Relaxed structures: Ag2O3

Biaxial strain was applied to Ag2O3 in the (100) plane. Positive strain is tensile. The atoms and the rest of the lattice relaxed, so that the only stress is the imposed one.

Ag2O3 (Fdd2), relaxed in r2SCAN (VASP):
{"group": "Fdd2", "cell": {"a": 10.506, "b": 12.92, "c": 3.681}, "sites": [["Ag", "16b", 0.1175, 0.2966, 0.5011], ["O", "8a", 0, 0, 0.9129], ["O", "16b", 0.0174, 0.1677, 0.382]]}

Ag2O3 (Fdd2), -2% biaxial strain in the (100) plane, relaxed in r2SCAN (VASP):
{"group": "Fdd2", "cell": {"a": 10.67, "b": 12.661, "c": 3.607}, "sites": [["Ag", "16b", 0.1182, 0.2967, 0.5009], ["O", "8a", 0, 0, 0.9087], ["O", "16b", 0.0167, 0.1675, 0.3843]]}

Ag2O3 (Fdd2), -2% biaxial strain in the (100) plane, relaxed in PBEsol (VASP):
{"group": "Fdd2", "cell": {"a": 10.602, "b": 12.568, "c": 3.61}, "sites": [["Ag", "16b", 0.1181, 0.2968, 0.5003], ["O", "8a", 0, 0, 0.9077], ["O", "16b", 0.0157, 0.1673, 0.3855]]}

Ag2O3 (Fdd2), -1% biaxial strain in the (100) plane, relaxed in r2SCAN (VASP):
{"group": "Fdd2", "cell": {"a": 10.587, "b": 12.791, "c": 3.644}, "sites": [["Ag", "16b", 0.1179, 0.2034, 0.999], ["O", "8a", 0, 0, 0.0892], ["O", "16b", 0.017, 0.3324, 0.1168]]}

Ag2O3 (Fdd2), -1% biaxial strain in the (100) plane, relaxed in PBEsol (VASP):
{"group": "Fdd2", "cell": {"a": 10.518, "b": 12.696, "c": 3.647}, "sites": [["Ag", "16b", 0.1177, 0.2968, 0.5004], ["O", "8a", 0, 0, 0.91], ["O", "16b", 0.0161, 0.1675, 0.3842]]}

Ag2O3 (Fdd2), +1% biaxial strain in the (100) plane, relaxed in r2SCAN (VASP):
{"group": "Fdd2", "cell": {"a": 10.428, "b": 13.049, "c": 3.718}, "sites": [["Ag", "16b", 0.1172, 0.2035, 0.9988], ["O", "8a", 0, 0, 0.0849], ["O", "16b", 0.0178, 0.3321, 0.1192]]}

Ag2O3 (Fdd2), +1% biaxial strain in the (100) plane, relaxed in PBEsol (VASP):
{"group": "Fdd2", "cell": {"a": 10.359, "b": 12.953, "c": 3.721}, "sites": [["Ag", "16b", 0.117, 0.2967, 0.5007], ["O", "8a", 0, 0, 0.9147], ["O", "16b", 0.017, 0.1677, 0.3815]]}

Ag2O3 (Fdd2), +2% biaxial strain in the (100) plane, relaxed in r2SCAN (VASP):
{"group": "Fdd2", "cell": {"a": 10.353, "b": 13.178, "c": 3.755}, "sites": [["Ag", "16b", 0.1168, 0.2035, 0.9986], ["O", "8a", 0, 0, 0.0828], ["O", "16b", 0.0182, 0.332, 0.1204]]}

Ag2O3 (Fdd2), +2% biaxial strain in the (100) plane, relaxed in PBEsol (VASP):
{"group": "Fdd2", "cell": {"a": 10.283, "b": 13.081, "c": 3.758}, "sites": [["Ag", "16b", 0.1167, 0.2966, 0.5009], ["O", "8a", 0, 0, 0.917], ["O", "16b", 0.0174, 0.1679, 0.3802]]}

Ag2O3 (Fdd2), +2% biaxial strain in the (100) plane, other dimensions held, relaxed in r2SCAN (VASP):
{"group": "Fdd2", "cell": {"a": 10.506, "b": 13.178, "c": 3.755}, "sites": [["Ag", "16b", 0.1167, 0.2035, 0.9986], ["O", "8a", 0, 0, 0.0771], ["O", "16b", 0.0191, 0.3318, 0.1233]]}

Ag2O3 (Fdd2), +2% biaxial strain in the (100) plane, other dimensions held, relaxed in PBEsol (VASP):
{"group": "Fdd2", "cell": {"a": 10.437, "b": 13.081, "c": 3.758}, "sites": [["Ag", "16b", 0.1165, 0.2966, 0.501], ["O", "8a", 0, 0, 0.9229], ["O", "16b", 0.0184, 0.168, 0.3772]]}
